Relaxed structures: SrSiO3

Biaxial strain was applied to SrSiO3 in the (010) plane. Positive strain is tensile. The atoms and the rest of the lattice relaxed, so that the only stress is the imposed one.

SrSiO3 (C2/c), -0.5% biaxial strain in the (010) plane, relaxed in r2SCAN (VASP):
{"group": "C2/c", "cell": {"a": 12.295, "b": 7.193, "c": 10.857, "beta": 111.59}, "sites": [["O", "4e", 0, 0.37, 0.25], ["O", "8f", 0.0473, 0.0658, 0.8896], ["O", "8f", 0.1069, 0.3107, 0.7482], ["O", "8f", 0.127, 0.4093, 0.104], ["O", "8f", 0.2232, 0.4068, 0.3847], ["Si", "4e", 0, 0.1687, 0.75], ["Si", "8f", 0.1243, 0.4591, 0.246], ["Sr", "4c", 0.25, 0.25, 0], ["Sr", "8f", 0.0864, 0.2403, 0.4983]]}

SrSiO3 (C2/c), -0.5% biaxial strain in the (010) plane, relaxed in PBEsol (VASP):
{"group": "C2/c", "cell": {"a": 12.264, "b": 7.173, "c": 10.824, "beta": 111.64}, "sites": [["O", "4e", 0, 0.3673, 0.25], ["O", "8f", 0.0478, 0.0648, 0.8913], ["O", "8f", 0.1082, 0.3094, 0.7483], ["O", "8f", 0.127, 0.4088, 0.1026], ["O", "8f", 0.2242, 0.4063, 0.3867], ["Si", "4e", 0, 0.1673, 0.75], ["Si", "8f", 0.125, 0.4584, 0.2462], ["Sr", "4c", 0.25, 0.25, 0], ["Sr", "8f", 0.0862, 0.241, 0.4984]]}

SrSiO3 (C2/c), -1% biaxial strain in the (010) plane, relaxed in r2SCAN (VASP):
{"group": "C2/c", "cell": {"a": 12.233, "b": 7.228, "c": 10.802, "beta": 111.59}, "sites": [["O", "4e", 0, 0.3711, 0.25], ["O", "8f", 0.0474, 0.0661, 0.89], ["O", "8f", 0.1072, 0.3106, 0.7481], ["O", "8f", 0.127, 0.4108, 0.1031], ["O", "8f", 0.224, 0.4077, 0.3849], ["Si", "4e", 0, 0.1689, 0.75], ["Si", "8f", 0.1247, 0.4602, 0.2458], ["Sr", "4c", 0.25, 0.25, 0], ["Sr", "8f", 0.0861, 0.24, 0.4974]]}

SrSiO3 (C2/c), -1% biaxial strain in the (010) plane, relaxed in PBEsol (VASP):
{"group": "C2/c", "cell": {"a": 12.202, "b": 7.209, "c": 10.769, "beta": 111.64}, "sites": [["O", "4e", 0, 0.3684, 0.25], ["O", "8f", 0.0479, 0.0652, 0.8918], ["O", "8f", 0.1085, 0.3094, 0.7482], ["O", "8f", 0.127, 0.4102, 0.1016], ["O", "8f", 0.225, 0.4072, 0.3869], ["Si", "4e", 0, 0.1676, 0.75], ["Si", "8f", 0.1254, 0.4595, 0.246], ["Sr", "4c", 0.25, 0.25, 0], ["Sr", "8f", 0.0858, 0.2407, 0.4975]]}

SrSiO3 (C2/c), -1.5% biaxial strain in the (010) plane, relaxed in r2SCAN (VASP):
{"group": "C2/c", "cell": {"a": 12.171, "b": 7.264, "c": 10.748, "beta": 111.59}, "sites": [["O", "4e", 0, 0.3723, 0.25], ["O", "8f", 0.0475, 0.0665, 0.8904], ["O", "8f", 0.1075, 0.3107, 0.748], ["O", "8f", 0.127, 0.4122, 0.102], ["O", "8f", 0.2249, 0.4086, 0.385], ["Si", "4e", 0, 0.1693, 0.75], ["Si", "8f", 0.1251, 0.4614, 0.2456], ["Sr", "4c", 0.25, 0.25, 0], ["Sr", "8f", 0.0857, 0.2397, 0.4966]]}

SrSiO3 (C2/c), -1.5% biaxial strain in the (010) plane, relaxed in PBEsol (VASP):
{"group": "C2/c", "cell": {"a": 12.14, "b": 7.245, "c": 10.715, "beta": 111.64}, "sites": [["O", "4e", 0, 0.3696, 0.25], ["O", "8f", 0.0481, 0.0656, 0.8922], ["O", "8f", 0.1088, 0.3095, 0.7481], ["O", "8f", 0.127, 0.4116, 0.1006], ["O", "8f", 0.2258, 0.4082, 0.3871], ["Si", "4e", 0, 0.168, 0.75], ["Si", "8f", 0.1258, 0.4607, 0.2458], ["Sr", "4c", 0.25, 0.25, 0], ["Sr", "8f", 0.0854, 0.2403, 0.4967]]}

SrSiO3 (C2/c), -1.5% biaxial strain in the (010) plane, other dimensions held, relaxed in r2SCAN (VASP):
{"group": "C2/c", "cell": {"a": 12.171, "b": 7.158, "c": 10.748, "beta": 111.59}, "sites": [["O", "4e", 0, 0.3696, 0.25], ["O", "8f", 0.0477, 0.0644, 0.8907], ["O", "8f", 0.1078, 0.3097, 0.7483], ["O", "8f", 0.1269, 0.4102, 0.1022], ["O", "8f", 0.2247, 0.4066, 0.3853], ["Si", "4e", 0, 0.1672, 0.75], ["Si", "8f", 0.1251, 0.4594, 0.2458], ["Sr", "4c", 0.25, 0.25, 0], ["Sr", "8f", 0.0858, 0.2414, 0.4977]]}

SrSiO3 (C2/c), -1.5% biaxial strain in the (010) plane, other dimensions held, relaxed in PBEsol (VASP):
{"group": "C2/c", "cell": {"a": 12.14, "b": 7.138, "c": 10.715, "beta": 111.64}, "sites": [["O", "4e", 0, 0.3669, 0.25], ["O", "8f", 0.0482, 0.0635, 0.8925], ["O", "8f", 0.1091, 0.3083, 0.7484], ["O", "8f", 0.1268, 0.4097, 0.1007], ["O", "8f", 0.2257, 0.4062, 0.3874], ["Si", "4e", 0, 0.1658, 0.75], ["Si", "8f", 0.1258, 0.4588, 0.246], ["Sr", "4c", 0.25, 0.25, 0], ["Sr", "8f", 0.0855, 0.2422, 0.4978]]}
